Relaxed structures: InBiS2

The outermost plane of S on both faces of a (100) film of InBiS2 was replaced by O, Se or Te. The film has 16 atoms in its cell. They relaxed, at the in-plane lattice that an earlier step gave it.

A (100) film of InBiS2, about 12 Å thick (on the ordered crystal's own axes), relaxed in PBEsol:
16
Lattice="3.7287 0 0 0 8.675 0 0 0 23.8233" pbc="T T F"
S 2.797 5.728 6.472
In 0.932 4.244 7.38
S 2.797 2.431 7.73
Bi 2.797 8.098 7.691
S 0.932 4.861 9.815
In 2.797 3.104 10.27
Bi 0.932 7.529 10.374
S 0.932 1.509 10.999
S 2.797 3.944 12.824
Bi 2.797 6.599 13.449
In 0.932 2.348 13.553
S 2.797 0.592 14.008
S 0.932 3.022 16.093
Bi 0.932 6.03 16.132
In 2.797 1.208 16.443
S 0.932 8.4 17.351

A (100) film of InBiS2, about 12 Å thick (on the ordered crystal's own axes), relaxed in r2SCAN:
16
Lattice="3.7287 0 0 0 8.675 0 0 0 23.8233" pbc="T T F"
S 2.797 5.643 6.367
In 0.932 4.176 7.303
Bi 2.797 8.036 7.581
S 2.797 2.377 7.708
S 0.932 4.835 9.738
In 2.797 3.091 10.254
Bi 0.932 7.517 10.301
S 0.932 1.499 11.002
S 2.797 3.954 12.821
Bi 2.797 6.611 13.523
In 0.932 2.361 13.569
S 2.797 0.618 14.085
S 0.932 3.075 16.116
Bi 0.932 6.092 16.242
In 2.797 1.276 16.52
S 0.932 8.484 17.456

A (100) film of InBiS2, about 12 Å thick (on the ordered crystal's own axes), with O for the outermost S, relaxed in PBEsol:
16
Lattice="3.7287 0 0 0 8.675 0 0 0 23.8779" pbc="T T F"
O 2.797 5.732 7.192
In 0.932 4.498 7.529
S 2.797 2.673 7.632
Bi 2.797 7.825 7.737
S 0.932 4.899 10.001
In 2.797 3.098 10.215
Bi 0.932 7.574 10.464
S 0.932 1.556 10.98
S 2.797 3.897 12.898
Bi 2.797 6.554 13.414
In 0.932 2.355 13.662
S 2.797 0.554 13.877
Bi 0.932 6.303 16.141
S 0.932 2.779 16.246
In 2.797 0.955 16.349
O 0.932 8.395 16.686

A (100) film of InBiS2, about 12 Å thick (on the ordered crystal's own axes), with O for the outermost S, relaxed in r2SCAN:
16
Lattice="3.7287 0 0 0 8.675 0 0 0 23.8779" pbc="T T F"
O 2.797 5.698 7.136
In 0.932 4.467 7.467
S 2.797 2.648 7.582
Bi 2.797 7.798 7.647
S 0.932 4.879 9.94
In 2.797 3.085 10.187
Bi 0.932 7.569 10.395
S 0.932 1.551 10.963
S 2.797 3.902 12.915
Bi 2.797 6.559 13.483
In 0.932 2.368 13.691
S 2.797 0.574 13.938
Bi 0.932 6.33 16.231
S 0.932 2.804 16.296
In 2.797 0.986 16.411
O 0.932 8.429 16.742

A (100) film of InBiS2, about 12 Å thick (on the ordered crystal's own axes), with Se for the outermost S, relaxed in PBEsol:
16
Lattice="3.7287 0 0 0 8.675 0 0 0 23.8779" pbc="T T F"
Se 2.797 5.723 6.29
In 0.932 4.181 7.371
Bi 2.797 8.12 7.725
S 2.797 2.386 7.778
S 0.932 4.847 9.797
In 2.797 3.104 10.309
Bi 0.932 7.512 10.398
S 0.932 1.497 11.035
S 2.797 3.956 12.843
Bi 2.797 6.616 13.48
In 0.932 2.349 13.569
S 2.797 0.606 14.081
S 0.932 3.066 16.1
Bi 0.932 6.008 16.153
In 2.797 1.272 16.507
Se 0.932 8.405 17.588

A (100) film of InBiS2, about 12 Å thick (on the ordered crystal's own axes), with Se for the outermost S, relaxed in r2SCAN:
16
Lattice="3.7287 0 0 0 8.675 0 0 0 23.8779" pbc="T T F"
Se 2.797 5.628 6.184
In 0.932 4.111 7.297
Bi 2.797 8.054 7.615
S 2.797 2.332 7.762
S 0.932 4.821 9.723
In 2.797 3.092 10.296
Bi 0.932 7.5 10.324
S 0.932 1.487 11.041
S 2.797 3.965 12.837
In 0.932 2.361 13.582
Bi 2.797 6.628 13.554
S 2.797 0.632 14.155
S 0.932 3.121 16.116
Bi 0.932 6.073 16.263
In 2.797 1.342 16.581
Se 0.932 8.5 17.694

A (100) film of InBiS2, about 12 Å thick (on the ordered crystal's own axes), with Te for the outermost S, relaxed in PBEsol:
16
Lattice="3.7287 0 0 0 8.675 0 0 0 23.8779" pbc="T T F"
Te 2.797 5.747 5.997
In 0.932 4.101 7.334
Bi 2.797 8.141 7.747
S 2.797 2.35 7.8
S 0.932 4.829 9.747
In 2.797 3.105 10.327
Bi 0.932 7.485 10.399
S 0.932 1.482 11.043
S 2.797 3.971 12.835
Bi 2.797 6.643 13.479
In 0.932 2.347 13.55
S 2.797 0.624 14.131
S 0.932 3.102 16.078
Bi 0.932 5.987 16.131
In 2.797 1.352 16.544
Te 0.932 8.381 17.881

A (100) film of InBiS2, about 12 Å thick (on the ordered crystal's own axes), with Te for the outermost S, relaxed in r2SCAN:
16
Lattice="3.7287 0 0 0 8.675 0 0 0 23.8779" pbc="T T F"
Te 2.797 5.635 5.878
In 0.932 4.025 7.261
Bi 2.797 8.066 7.629
S 2.797 2.291 7.793
S 0.932 4.803 9.672
In 2.797 3.094 10.315
Bi 0.932 7.472 10.324
S 0.932 1.473 11.051
S 2.797 3.98 12.827
In 0.932 2.359 13.563
Bi 2.797 6.656 13.554
S 2.797 0.649 14.206
S 0.932 3.161 16.085
Bi 0.932 6.062 16.248
In 2.797 1.427 16.617
Te 0.932 8.493 18
